Relaxed structures: HfNbC2

In HfNbC2, one C atom in 14 was replaced by B or N. All runs used one cell of 28 atoms, in which the atoms and the lattice relaxed.

B substituting for C in HfNbC2 (R-3m), 1 in 14, relaxed in PBE (VASP):
{"group": "R3", "cell": {"a": 8.537, "c": 15.867}, "sites": [["B", "3a", 0, 0, 0.0396], ["C", "3a", 0, 0, 0.5333], ["C", "9b", 0.0466, 0.2372, 0.7049], ["C", "9b", 0.0483, 0.2386, 0.1999], ["C", "9b", 0.143, 0.7138, 0.0381], ["C", "9b", 0.1432, 0.7151, 0.5331], ["Hf", "3a", 0, 0, 0.2859], ["Hf", "9b", 0.0484, 0.2415, 0.9514], ["Hf", "9b", 0.1425, 0.7135, 0.2859], ["Nb", "3a", 0, 0, 0.7857], ["Nb", "9b", 0.0483, 0.2382, 0.4522], ["Nb", "9b", 0.1408, 0.7141, 0.7863]]}

N substituting for C in HfNbC2 (R-3m), 1 in 14, relaxed in PBE (VASP):
{"group": "R3", "cell": {"a": 8.509, "c": 15.812}, "sites": [["C", "3a", 0, 0, 0.3902], ["C", "9b", 0.047, 0.238, 0.0571], ["C", "9b", 0.0484, 0.2391, 0.5619], ["C", "9b", 0.1416, 0.7129, 0.3907], ["C", "9b", 0.1423, 0.7147, 0.8954], ["Hf", "3a", 0, 0, 0.1426], ["Hf", "9b", 0.0464, 0.2375, 0.8093], ["Hf", "9b", 0.1429, 0.7146, 0.1431], ["N", "3a", 0, 0, 0.8927], ["Nb", "3a", 0, 0, 0.6423], ["Nb", "9b", 0.0458, 0.2379, 0.3094], ["Nb", "9b", 0.1387, 0.7141, 0.6439]]}
